Relaxed structures: VBr3

Biaxial strain was applied to a sheet of VBr3 in its plane. Positive strain is tensile. Only the atoms relaxed in the strained cells.

A sheet of VBr3, spin-polarized, relaxed in PBEsol (GPAW):
8
Lattice="6.305 0 0 -3.1525 5.4603 0 0 0 15.911" pbc="T T F"
Br 2.214 0 6.506
Br -1.107 1.917 6.506
Br 2.046 3.543 6.506
V 3.153 1.82 7.955
V 0 3.64 7.955
Br 4.091 0 9.405
Br 1.107 1.917 9.405
Br -2.046 3.543 9.405

A sheet of VBr3, +0.5% biaxial strain in its plane, spin-polarized, relaxed in PBEsol (GPAW):
8
Lattice="6.339 0 0 -3.1695 5.4897 0 0 0 15.911" pbc="T T F"
Br 2.237 0 6.51
Br -1.118 1.937 6.51
Br 2.051 3.553 6.51
V 3.17 1.83 7.955
V 0 3.66 7.955
Br 4.102 0 9.401
Br 1.118 1.937 9.401
Br -2.051 3.553 9.401

A sheet of VBr3, +1% biaxial strain in its plane, spin-polarized, relaxed in PBEsol (GPAW):
8
Lattice="6.3705 0 0 -3.1853 5.5171 0 0 0 15.911" pbc="T T F"
Br 2.261 0 6.513
Br -1.13 1.958 6.513
Br 2.055 3.559 6.513
V 3.185 1.839 7.955
V 0 3.678 7.955
Br 4.11 0 9.398
Br 1.13 1.958 9.398
Br -2.055 3.559 9.398

A sheet of VBr3, +1.5% biaxial strain in its plane, spin-polarized, relaxed in PBEsol (GPAW):
8
Lattice="6.4021 0 0 -3.201 5.5444 0 0 0 15.911" pbc="T T F"
Br 2.286 0 6.517
Br -1.143 1.98 6.517
Br 2.058 3.565 6.517
V 3.201 1.848 7.955
V 0 3.696 7.955
Br 4.116 0 9.394
Br 1.143 1.98 9.394
Br -2.058 3.565 9.394
